Relaxed structures: TaCrGaC

Films of TaCrGaC with (11-20) faces were cut to different thicknesses. Each has the bulk's composition, and bare surfaces. Indices refer to the conventional cell of the ordered crystal (P-3m1). The in-plane lattice was held at the bulk's, and all atoms relaxed.

TaCrGaC (P-3m1), relaxed in PBEsol:
{"group": "P-3m1", "cell": {"a": 2.99, "c": 12.854}, "sites": [["C", "1a", 0, 0, 0], ["C", "1b", 0, 0, 0.5], ["Cr", "2d", "1/3", "2/3", 0.4239], ["Ga", "2d", "1/3", "2/3", 0.7283], ["Ta", "2d", "1/3", "2/3", 0.099]]}

The (11-20) surface of TaCrGaC (P-3m1), 4.5 Å film, spin-polarized, relaxed in r2SCAN:
24
Lattice="12.9111 0 0 0 5.2004 0 0 0 15.9903" pbc="T T F"
Ta 11.821 0.893 6.474
C 0 2.6 6.465
Ta 1.09 4.307 6.474
Ga 3.417 0.544 6.575
C 6.456 2.6 6.589
Ga 9.494 4.657 6.575
Cr 7.569 1.128 6.912
Cr 5.342 4.073 6.912
C 0 0 7.995
C 6.456 0 7.995
Ta 1.251 1.696 7.995
Cr 5.308 1.659 7.995
Ga 9.655 1.866 7.995
Ga 3.256 3.335 7.995
Cr 7.603 3.541 7.995
Ta 11.66 3.504 7.995
Cr 7.569 1.128 9.078
Cr 5.342 4.073 9.078
Ga 3.417 0.544 9.415
C 6.456 2.6 9.401
Ga 9.494 4.657 9.415
Ta 11.821 0.893 9.516
C 0 2.6 9.525
Ta 1.09 4.307 9.516

The (11-20) surface of TaCrGaC (P-3m1), 4.5 Å film, spin-polarized, relaxed in PBEsol:
24
Lattice="12.8535 0 0 0 5.1792 0 0 0 15.9903" pbc="T T F"
Ta 11.747 0.893 6.496
C 0 2.59 6.458
Ta 1.106 4.286 6.496
Ga 3.41 0.595 6.596
C 6.427 2.59 6.646
Ga 9.443 4.584 6.596
Cr 7.571 1.108 6.96
Cr 5.282 4.071 6.96
C 0 0 7.995
C 6.427 0 7.995
Ta 1.229 1.686 7.995
Cr 5.333 1.682 7.995
Ga 9.62 1.895 7.995
Ga 3.233 3.284 7.995
Cr 7.521 3.497 7.995
Ta 11.624 3.493 7.995
Cr 7.571 1.108 9.03
Cr 5.282 4.071 9.03
C 6.427 2.59 9.344
Ga 3.41 0.595 9.394
Ga 9.443 4.584 9.394
Ta 11.747 0.893 9.495
C 0 2.59 9.532
Ta 1.106 4.286 9.495

The (11-20) surface of TaCrGaC (P-3m1), 6.0 Å film, spin-polarized, relaxed in r2SCAN:
32
Lattice="12.9111 0 0 0 5.2004 0 0 0 17.4854" pbc="T T F"
Ta 11.827 0.875 6.408
C 0 2.6 6.435
Ta 1.084 4.325 6.408
Cr 7.517 0.972 6.598
C 6.456 2.6 6.628
Cr 5.394 4.228 6.598
Ga 3.398 0.639 6.789
Ga 9.513 4.561 6.789
Ga 9.54 1.872 7.811
Ga 3.371 3.329 7.811
C 0 0 7.974
C 6.456 0 7.955
Ta 1.235 1.732 7.987
Cr 5.422 1.729 7.989
Cr 7.49 3.472 7.989
Ta 11.676 3.468 7.987
Cr 7.49 0.872 9.497
Ta 11.676 0.868 9.498
C 0 2.6 9.511
C 6.456 2.6 9.531
Ta 1.235 4.333 9.498
Cr 5.422 4.329 9.497
Ga 3.371 0.729 9.675
Ga 9.54 4.472 9.675
Ga 9.513 1.961 10.696
Ga 3.398 3.239 10.696
C 6.456 0 10.857
Cr 5.394 1.628 10.888
Cr 7.517 3.572 10.888
C 0 0 11.05
Ta 1.084 1.725 11.077
Ta 11.827 3.476 11.077

The (11-20) surface of TaCrGaC (P-3m1), 6.0 Å film, spin-polarized, relaxed in PBEsol:
32
Lattice="12.8535 0 0 0 5.1792 0 0 0 17.4854" pbc="T T F"
Ta 11.747 0.879 6.447
C 0 2.59 6.418
Ta 1.106 4.3 6.447
C 6.427 2.59 6.627
Ga 3.432 0.647 6.747
Cr 7.464 1.02 6.73
Cr 5.39 4.159 6.73
Ga 9.421 4.533 6.747
Ga 9.476 1.851 7.875
Ga 3.377 3.328 7.875
C 0 0 7.988
C 6.427 0 7.981
Ta 1.23 1.729 7.973
Ta 11.624 3.45 7.973
Cr 5.409 1.713 8.058
Cr 7.445 3.466 8.058
Cr 7.445 0.877 9.427
Cr 5.409 4.303 9.427
Ta 11.624 0.861 9.512
C 0 2.59 9.497
C 6.427 2.59 9.505
Ta 1.23 4.319 9.512
Ga 3.377 0.739 9.61
Ga 9.476 4.441 9.61
Ga 9.421 1.943 10.738
Ga 3.432 3.236 10.738
Cr 5.39 1.569 10.755
Cr 7.464 3.61 10.755
C 6.427 0 10.858
Ta 1.106 1.71 11.038
Ta 11.747 3.469 11.038
C 0 0 11.067

The (11-20) surface of TaCrGaC (P-3m1), 7.5 Å film, spin-polarized, relaxed in r2SCAN (doubtful):
40
Lattice="12.9111 0 0 0 5.2004 0 0 0 18.9805" pbc="T T F"
Ta 11.811 0.874 6.388
C 0 2.6 6.36
Ta 1.101 4.326 6.388
Cr 7.515 0.966 6.617
C 6.456 2.6 6.644
Cr 5.396 4.234 6.617
Ga 3.406 0.697 6.653
Ga 9.505 4.503 6.653
Ta 1.224 1.731 7.905
Ga 9.539 1.825 7.913
Ga 3.372 3.376 7.913
Ta 11.687 3.47 7.905
C 0 0 7.951
C 6.456 0 8.01
Cr 5.419 1.726 8.034
Cr 7.492 3.474 8.034
Ga 3.408 0.876 9.49
Cr 7.523 0.864 9.49
Ta 11.672 0.857 9.49
C 0 2.6 9.49
C 6.456 2.6 9.49
Ta 1.239 4.344 9.49
Cr 5.388 4.337 9.49
Ga 9.503 4.324 9.49
Cr 5.419 1.726 10.947
Cr 7.492 3.474 10.947
C 0 0 11.029
C 6.456 0 10.971
Ta 1.224 1.731 11.076
Ga 9.539 1.825 11.067
Ga 3.372 3.376 11.067
Ta 11.687 3.47 11.076
Ga 3.406 0.697 12.327
C 6.456 2.6 12.337
Ga 9.505 4.503 12.327
Cr 7.515 0.966 12.364
Cr 5.396 4.234 12.364
Ta 11.811 0.874 12.593
C 0 2.6 12.62
Ta 1.101 4.326 12.593

The (11-20) surface of TaCrGaC (P-3m1), 7.5 Å film, spin-polarized, relaxed in PBEsol:
40
Lattice="12.8535 0 0 0 5.1792 0 0 0 18.9805" pbc="T T F"
Ta 11.711 0.895 6.441
C 0 2.59 6.362
Ta 1.143 4.284 6.441
Ga 3.446 0.687 6.663
C 6.427 2.59 6.656
Ga 9.408 4.493 6.663
Cr 7.458 1.009 6.756
Cr 5.396 4.17 6.756
C 0 0 7.949
Ta 1.227 1.729 7.921
Ga 9.461 1.817 7.941
Ga 3.393 3.362 7.941
Ta 11.627 3.45 7.921
C 6.427 0 8.038
Cr 5.408 1.719 8.094
Cr 7.446 3.46 8.094
Cr 7.445 0.849 9.49
Ta 11.623 0.845 9.49
Ga 3.42 0.853 9.49
C 0 2.59 9.49
C 6.427 2.59 9.49
Ta 1.23 4.335 9.49
Cr 5.409 4.33 9.49
Ga 9.433 4.326 9.49
C 6.427 0 10.942
Cr 5.408 1.719 10.887
Cr 7.446 3.46 10.887
C 0 0 11.032
Ga 9.461 1.817 11.04
Ga 3.393 3.362 11.04
Ta 1.227 1.729 11.059
Ta 11.627 3.45 11.059
Cr 7.458 1.009 12.224
Cr 5.396 4.17 12.224
Ga 3.446 0.687 12.317
C 6.427 2.59 12.325
Ga 9.408 4.493 12.317
Ta 11.711 0.895 12.54
Ta 1.143 4.284 12.54
C 0 2.59 12.619
